Computed properties of BaPdTe (P-6m2)

This crystal was modelled from SrPdTe (P-6m2) by replacing Sr by Ba.

How was it computed?
Our DFT code relaxed the cell in PBEsol, with our DFT code's soft PAW datasets, plane waves to 420 eV, Gaussian smearing of 0.1 eV. A copy was also relaxed with AM05+SOC (VASP), the machine-learned potential PET-MAD-S 1.6 and r2SCAN (our DFT code).

Computing times, on virtual CPUs of a shared AMD EPYC server
Method | k-points | One run
PBEsol (our DFT code) | 10×10×9 | 33 s on 1 CPU
AM05+SOC (VASP) | 10×10×9 | not given
r2SCAN (our DFT code) | 10×10×9 | 65 s on 1 CPU
HSE06 (our DFT code) | 8×8×7 | 49 s on 4 CPUs
PET-MAD-S 1.6 | n/a | under 1 s on 1 CPU
One run is the wall time to compute the 3-atom cell from scratch, at fixed geometry with those k-points, plus any analysis of its bands, orbitals and charges, which differs between methods.

The Fermi velocity is from interpolated bands, which at times puts it 10 to 20% too low. The density of states is a broadened average over interpolated bands, and can be 20% or more from the value at the Fermi level itself.

Where are the atoms?
The crystal is hexagonal (P-6m2). Its primitive cell in extended XYZ format, in Å:
3
Lattice="4.6468 0 0 -2.3234 4.0242 0 0 0 4.5238" pbc="T T T"
Ba 0 0 0
Pd 0 2.683 2.262
Te 2.323 1.341 2.262

What does the calculation predict?
Property | PBEsol | AM05+SOC | PET-MAD-S 1.6 | r2SCAN
Formation energy (eV/atom) | −1.203 | −1.165 | −1.381 | −1.359
Volume per atom (Å³) | 28.20 | 28.38 | 29.53 | 29.50
Bulk modulus (GPa) | 58 | n/a | 58 | n/a
Density of states at E_F (states/eV per atom) | 0.15 | 0.15 | n/a | 0.04
Shear modulus (GPa) | 28 | n/a | 27 | n/a
Debye temperature from elasticity (K) | 213 | n/a | 212 | n/a
Highest phonon at Γ (cm⁻¹) | 155 | n/a | 159 | n/a
Mean Fermi velocity (10⁵ m/s) | n/a | 2.4 | n/a | n/a

It has no band gap in PBEsol, and the states at the Fermi level are mainly Ba d and Ba s.

What is known of its stability?
At 0 K, PBEsol finds no imaginary vibration in a supercell of 81 atoms.